Relaxed structures: Fe6ZnSi

A uniaxial stress strained Fe6ZnSi along [100]. Positive strain is tensile. Indices refer to the conventional cell of the ordered crystal (P2/m). The atoms and the rest of the lattice relaxed, so that the only stress is the imposed one.

Fe6ZnSi (P2/m), -1.6% uniaxial strain along [100], spin-polarized, relaxed in PBE (VASP):
{"group": "P2/m", "cell": {"a": 2.477, "b": 7.78, "c": 4.975, "beta": 103.02}, "sites": [["Fe", "1b", 0, 0.5, 0], ["Fe", "1h", 0.5, 0.5, 0.5], ["Fe", "4o", 0.2584, 0.2474, 0.7442], ["Si", "1g", 0.5, 0, 0.5], ["Zn", "1a", 0, 0, 0]]}

Fe6ZnSi (P2/m), -0.8% uniaxial strain along [100], spin-polarized, relaxed in PBE (VASP):
{"group": "P2/m", "cell": {"a": 2.498, "b": 7.762, "c": 4.973, "beta": 103.14}, "sites": [["Fe", "1b", 0, 0.5, 0], ["Fe", "1h", 0.5, 0.5, 0.5], ["Fe", "4o", 0.2587, 0.2474, 0.7441], ["Si", "1g", 0.5, 0, 0.5], ["Zn", "1a", 0, 0, 0]]}

Fe6ZnSi (P2/m), +0.8% uniaxial strain along [100], spin-polarized, relaxed in PBE (VASP):
{"group": "P2/m", "cell": {"a": 2.538, "b": 7.725, "c": 4.971, "beta": 103.4}, "sites": [["Fe", "1b", 0, 0.5, 0], ["Fe", "1h", 0.5, 0.5, 0.5], ["Fe", "4o", 0.2592, 0.2474, 0.7438], ["Si", "1g", 0.5, 0, 0.5], ["Zn", "1a", 0, 0, 0]]}

Fe6ZnSi (P2/m), +1.6% uniaxial strain along [100], spin-polarized, relaxed in PBE (VASP):
{"group": "P2/m", "cell": {"a": 2.558, "b": 7.704, "c": 4.972, "beta": 103.58}, "sites": [["Fe", "1b", 0, 0.5, 0], ["Fe", "1h", 0.5, 0.5, 0.5], ["Fe", "4o", 0.2595, 0.2474, 0.7437], ["Si", "1g", 0.5, 0, 0.5], ["Zn", "1a", 0, 0, 0]]}

Fe6ZnSi (P2/m), +1.6% uniaxial strain along [100], other dimensions held, spin-polarized, relaxed in PBE (VASP):
{"group": "P2/m", "cell": {"a": 2.558, "b": 7.744, "c": 4.975, "beta": 103.46}, "sites": [["Fe", "1b", 0, 0.5, 0], ["Fe", "1h", 0.5, 0.5, 0.5], ["Fe", "4o", 0.2595, 0.2475, 0.7437], ["Si", "1g", 0.5, 0, 0.5], ["Zn", "1a", 0, 0, 0]]}
